Relaxed structures: In2Sn3S7

One point defect at a time was put into In2Sn3S7: S vacancy (site 2 of 7); Sn vacancy (site 2 of 3). The perfect cell has 48 atoms. Its lattice was held, and the atoms relaxed.

In2Sn3S7 (P21/m), relaxed in HSE06:
{"group": "P2_1/m", "cell": {"a": 11.484, "b": 3.785, "c": 13.242, "beta": 105.43}, "sites": [["In", "2e", 0.0189, 0.75, 0.124], ["In", "2e", 0.0304, 0.25, 0.3914], ["S", "2e", 0.1047, 0.75, 0.8186], ["S", "2e", 0.1154, 0.25, 0.5897], ["S", "2e", 0.1393, 0.25, 0.0605], ["S", "2e", 0.1558, 0.75, 0.3274], ["S", "2e", 0.381, 0.25, 0.5248], ["S", "2e", 0.3959, 0.25, 0.8716], ["S", "2e", 0.4122, 0.25, 0.2688], ["Sn", "2e", 0.3023, 0.75, 0.9824], ["Sn", "2e", 0.3381, 0.75, 0.7183], ["Sn", "2e", 0.3897, 0.75, 0.3896]]}

A neutral S vacancy (site 2 of 7) in In2Sn3S7 (P21/m), 48-atom cell, relaxed in HSE06:
47
Lattice="0 -7.5691 0 11.4841 0 0.019 -3.5446 3.7845 12.7591" pbc="T T T"
Sn 4.099 -0.946 0.619
S 1.37 -6.579 0.859
S 1.37 -2.882 0.859
S 6.631 -4.731 1.172
In -0.357 -4.731 1.405
S 6.726 -0.946 1.412
In -0.167 -0.946 1.662
S 9.789 -6.592 2.538
S 9.789 -2.869 2.538
Sn 6.83 -6.544 3.23
Sn 6.83 -2.918 3.23
S 4.023 -2.695 3.396
S 4.023 0.803 3.396
S 0.7 -0.946 4.283
Sn 3.001 -4.731 4.708
In -1.237 -2.691 5.002
Sn 3.21 -0.946 5.045
In -1.237 0.799 5.002
S 8.456 -0.946 5.304
S 8.739 -4.731 5.351
S 5.264 -4.731 6.138
S 5.436 -0.946 6.277
S 2.494 -2.693 6.882
S 2.494 0.801 6.882
S -0.777 -2.779 7.475
S -0.777 0.887 7.475
In 8.974 -4.731 7.897
Sn 4.816 -2.878 7.866
In 8.912 -0.946 7.893
Sn 4.816 0.986 7.866
Sn 1.519 -0.946 8.638
S 7.276 -2.845 8.664
S 7.276 0.952 8.664
Sn 0.944 -4.731 9.519
S 4.14 -4.731 9.474
S 4.118 -0.946 9.564
S -1.68 2.838 10.366
S -1.712 -0.946 10.485
In 8.197 -2.86 11.252
In 8.197 0.968 11.252
S 1.39 -2.949 11.449
S 1.39 1.057 11.449
S 6.505 -0.946 11.938
Sn 4.014 -2.79 12.091
Sn 4.014 0.898 12.091
S 6.642 2.838 12.08
Sn -0.084 -0.946 12.633

A neutral S vacancy (site 2 of 7) in In2Sn3S7 (P21/m), 48-atom cell, relaxed in PBEsol:
47
Lattice="0 -7.5505 0 11.3273 0 0.0239 -3.4905 3.7753 12.4248" pbc="T T T"
Sn 3.934 -0.944 0.449
S 1.416 -6.566 0.88
S 1.416 -2.872 0.88
S 6.433 -4.719 1.256
In -0.329 -4.719 1.394
S 6.579 -0.944 1.351
In -0.184 -0.944 1.607
S 9.565 -6.576 2.401
S 9.565 -2.863 2.401
S 3.879 -2.711 3.192
S 3.879 0.823 3.192
Sn 6.617 -6.555 3.258
Sn 6.617 -2.883 3.258
S 0.649 -0.944 4.155
Sn 2.869 -4.719 4.629
In -1.243 -2.712 4.839
In -1.243 0.824 4.839
Sn 3.134 -0.944 4.869
S 8.531 -4.719 5.199
S 8.325 -0.944 5.19
S 5.2 -4.719 5.912
S 5.389 -0.944 6.015
S 2.403 -2.719 6.742
S 2.403 0.831 6.742
S -0.684 -2.804 7.289
S -0.684 0.916 7.289
In 8.893 -4.719 7.729
Sn 4.74 -2.852 7.668
In 8.846 -0.944 7.729
Sn 4.74 0.965 7.668
S 7.194 -2.845 8.44
S 7.194 0.958 8.44
Sn 1.428 -0.944 8.625
Sn 1.172 -4.719 9.052
S 4.064 2.831 9.334
S 4.088 -0.944 9.371
S -1.587 -0.944 10.199
S -1.551 2.831 10.165
S 1.44 -2.888 11.039
In 8.153 -2.856 10.961
S 1.44 1.001 11.039
In 8.153 0.968 10.961
S 6.442 -0.944 11.595
S 6.516 2.831 11.733
Sn 4.055 -2.806 11.873
Sn 4.055 0.919 11.873
Sn 0.072 -0.944 12.415

A neutral S vacancy (site 2 of 7) in In2Sn3S7 (P21/m), 48-atom cell, relaxed in r2SCAN:
47
Lattice="0 -7.5851 0 11.5227 0 0.0072 -3.5696 3.7925 12.7376" pbc="T T T"
Sn 4.104 -0.948 0.602
S 1.381 -6.59 0.863
S 1.381 -2.892 0.863
S 6.643 -4.741 1.216
In -0.358 -4.741 1.413
S 6.738 -0.948 1.412
In -0.172 -0.948 1.662
S 9.801 -6.606 2.509
S 9.801 -2.875 2.509
Sn 6.809 -6.565 3.259
Sn 6.809 -2.916 3.259
S 4.026 -2.712 3.344
S 4.026 0.816 3.344
S 0.701 -0.948 4.261
Sn 2.984 -4.741 4.677
In -1.246 -2.708 4.983
Sn 3.214 -0.948 5.008
In -1.246 0.812 4.983
S 8.747 -4.741 5.335
S 8.494 -0.948 5.292
S 5.27 -4.741 6.091
S 5.457 -0.948 6.221
S 2.494 -2.709 6.844
S 2.494 0.812 6.844
S -0.765 -2.791 7.46
S -0.765 0.895 7.46
Sn 4.828 -2.88 7.841
Sn 4.828 0.984 7.841
In 9.017 -4.741 7.885
In 8.957 -0.948 7.876
S 7.302 -2.852 8.632
Sn 1.517 -0.948 8.598
S 7.302 0.956 8.632
Sn 0.974 -4.741 9.511
S 4.148 -4.741 9.459
S 4.129 -0.948 9.529
S -1.677 2.844 10.366
S -1.714 -0.948 10.469
In 8.209 -2.865 11.215
In 8.209 0.969 11.215
S 1.393 -2.943 11.432
S 1.393 1.047 11.432
S 6.518 -0.948 11.902
S 6.648 2.844 12.045
Sn 4.004 -2.799 12.114
Sn 4.004 0.902 12.114
Sn -0.118 -0.948 12.638

A neutral Sn vacancy (site 2 of 3) in In2Sn3S7 (P21/m), 48-atom cell, relaxed in HSE06:
47
Lattice="0 -7.5691 0 11.4841 0 0.019 -3.5446 3.7845 12.7591" pbc="T T T"
Sn 7.793 -6.673 0.339
Sn 7.793 -2.788 0.339
S 1.472 -6.752 0.604
S 1.472 -2.71 0.604
Sn 3.981 -4.731 0.769
In -0.204 -4.731 1.523
In -0.225 -0.946 1.452
S 6.54 -4.731 1.727
S 6.536 -0.946 1.787
S 9.719 -6.617 2.266
S 9.719 -2.845 2.266
S 3.863 -2.837 3.354
S 3.863 0.945 3.354
Sn 6.57 -2.783 3.923
Sn 6.57 0.89 3.923
S 0.72 -4.731 4.038
S 0.697 -0.946 4.061
Sn 3.162 -4.731 4.931
In -0.931 -2.815 4.913
Sn 3.138 -0.946 4.948
In -0.931 0.923 4.913
S 8.811 -4.731 5.133
S 8.751 -0.946 5.168
S 5.497 -0.946 5.926
S 5.492 -4.731 5.98
S 2.582 -2.835 6.59
S 2.582 0.943 6.59
S -0.687 -2.818 7.45
S -0.687 0.925 7.45
In 9.084 -4.731 7.623
In 9.02 -0.946 7.717
Sn 4.83 -2.876 7.824
Sn 4.83 0.984 7.824
S 7.34 -2.872 8.442
S 7.34 0.98 8.442
S 4.132 -4.731 9.264
S 4.249 -0.946 9.256
Sn 0.71 -0.946 9.717
S -1.815 -0.946 10.286
S -1.787 2.838 10.276
In 8.038 -2.86 11.033
In 8.038 0.968 11.033
S 1.2 -2.835 11.756
S 1.2 0.943 11.756
S 6.511 2.838 11.908
S 6.633 -0.946 11.977
Sn -0.366 2.838 12.254

A neutral Sn vacancy (site 2 of 3) in In2Sn3S7 (P21/m), 48-atom cell, relaxed in PBEsol:
47
Lattice="0 -7.5505 0 11.3273 0 0.0239 -3.4905 3.7753 12.4248" pbc="T T T"
Sn 7.676 -6.65 0.104
Sn 7.676 -2.789 0.104
S 1.383 -6.645 0.692
Sn 3.891 -4.719 0.73
S 1.383 -2.793 0.692
In -0.297 -4.719 1.492
In -0.292 -0.944 1.469
S 6.455 -4.719 1.64
S 6.365 -0.944 1.583
S 9.429 -6.603 2.238
S 9.429 -2.836 2.238
S 3.86 -2.835 3.135
S 3.86 0.947 3.135
Sn 6.628 -2.79 3.696
Sn 6.628 0.902 3.696
S 0.678 -0.944 3.946
S 0.683 -4.719 3.952
Sn 3.161 -4.719 4.74
In -0.92 -2.816 4.796
Sn 3.149 -0.944 4.762
In -0.92 0.928 4.796
S 8.635 -4.719 5.067
S 8.603 -0.944 5.062
S 5.472 -4.719 5.796
S 5.475 -0.944 5.805
S 2.506 -2.826 6.399
S 2.506 0.939 6.399
S -0.614 -2.804 7.316
S -0.614 0.916 7.316
In 8.994 -4.719 7.562
Sn 4.742 -2.859 7.624
In 8.914 -0.944 7.602
Sn 4.742 0.972 7.624
S 7.241 -2.859 8.278
S 7.241 0.971 8.278
S 4.003 -4.719 9.081
S 4.076 -0.944 9.105
Sn 0.831 -0.944 9.357
S -1.706 -0.944 10.108
S -1.69 2.831 10.119
In 7.981 -2.842 10.811
In 7.981 0.954 10.811
S 1.272 -2.737 11.415
S 1.272 0.849 11.415
S 6.418 -0.944 11.618
S 6.356 2.831 11.611
Sn -0.201 2.831 12.166

A neutral Sn vacancy (site 2 of 3) in In2Sn3S7 (P21/m), 48-atom cell, relaxed in r2SCAN:
47
Lattice="0 -7.5851 0 11.5227 0 0.0072 -3.5696 3.7925 12.7376" pbc="T T T"
Sn 7.845 -6.688 0.305
Sn 7.845 -2.794 0.305
S 1.468 -6.733 0.622
S 1.468 -2.748 0.622
Sn 4.03 -4.741 0.709
In -0.183 -4.741 1.511
In -0.21 -0.948 1.469
S 6.566 -4.741 1.707
S 6.55 -0.948 1.737
S 9.743 -6.625 2.25
S 9.743 -2.856 2.25
S 3.857 -2.84 3.322
S 3.857 0.944 3.322
Sn 6.555 -2.792 3.89
Sn 6.555 0.895 3.89
S 0.705 -4.741 4.047
S 0.685 -0.948 4.058
Sn 3.15 -4.741 4.921
In -0.966 -2.824 4.896
Sn 3.132 -0.948 4.938
In -0.966 0.928 4.896
S 8.811 -4.741 5.139
S 8.76 -0.948 5.15
S 5.505 -0.948 5.917
S 5.497 -4.741 5.956
S 2.569 -2.839 6.594
S 2.569 0.943 6.594
S -0.688 -2.821 7.442
S -0.688 0.924 7.442
In 9.119 -4.741 7.64
In 9.042 -0.948 7.704
Sn 4.833 -2.879 7.82
Sn 4.833 0.982 7.82
S 7.355 -2.876 8.428
S 7.355 0.98 8.428
S 4.127 -4.741 9.269
S 4.24 -0.948 9.27
Sn 0.715 -0.948 9.651
S -1.807 -0.948 10.274
S -1.784 2.844 10.281
In 8.072 -2.862 11.012
In 8.072 0.965 11.012
S 1.217 -2.81 11.68
S 1.217 0.913 11.68
S 6.632 -0.948 11.928
S 6.527 2.844 11.888
Sn -0.327 2.844 12.272
